Computed properties of Cu2CdGeSeS3 (P1)

Cu2CdGeSeS3 was built from Cu2CdGeSe4 (I-42m) by replacing 75% of the Se by S in an ordered pattern, then rearranging the Cu and Cd atoms into a pattern of space group P1.

HSE06: hybrid DFT (VASP), gave the structure
r2SCAN: meta-GGA DFT (VASP), relaxed for itself

Computing times, on virtual CPUs of a shared Intel Xeon server
Method | k-points | One run
HSE06 (VASP) | 2×2×2 | 6.1 min on 16 CPUs
r2SCAN (VASP) | 4×4×4 | 4.5 min on 16 CPUs
mBJ (VASP) | 4×4×4 | 37 min on 4 CPUs
One run is the wall time to compute the 16-atom cell from scratch, at fixed geometry with those k-points, plus any analysis of its bands, orbitals and charges, which differs between methods. Semilocal runs correct the energies, forces and stresses of HSE06 (VASP) for a coarse k-mesh, and a single run's time leaves them out.

The formation energy's elemental references include the S8 molecule. The HSE06 k-mesh is coarse, which can put its gap about 0.1 eV off.

The crystal is triclinic (P1). Its primitive cell in extended XYZ format, in Å:
16
Lattice="2.7828 2.7553 -5.4373 2.7466 2.7689 5.4254 5.567 -5.5617 -0.0264" pbc="T T T"
Cu 2.871 0.144 2.56
Cu 5.622 -2.801 -2.726
Cu 5.551 -2.869 2.612
Cu 0.048 0.044 0.053
Cd 5.374 2.729 2.687
Cd 5.595 -0.158 0.025
Ge 8.252 -2.759 0.019
Ge 2.794 -2.777 -0.013
Se 4.161 1.585 -1.368
Se 6.871 -1.371 4.036
S 7.017 -4.096 1.299
S 7.122 1.415 1.363
S 7.085 -1.552 -1.455
S 4.076 1.243 4.241
S 9.539 -1.357 1.206
S 4.012 -1.549 1.439

At 0 K, the machine-learned potential MACE-MPA-0 finds no imaginary vibration in a supercell of 64 atoms. In HSE06 another ordering, of space group Cm, lies 18 meV/atom lower.

Property | Method and value
Band gap (eV) | HSE06 gives 1.37, r2SCAN gives 0.43
Formation energy (eV/atom) | HSE06 gives −0.491, r2SCAN gives −0.479
Volume per atom (Å³) | HSE06 gives 20.88, r2SCAN gives 20.61

In HSE06 the gap is direct in this ordered cell; the valence edge is mainly Cu d and S p. PBEsol in the program Quantum ESPRESSO disagrees on the band gap, giving 0.07 eV. LDA in the program GPAW disagrees on the band gap, giving 0.08 eV.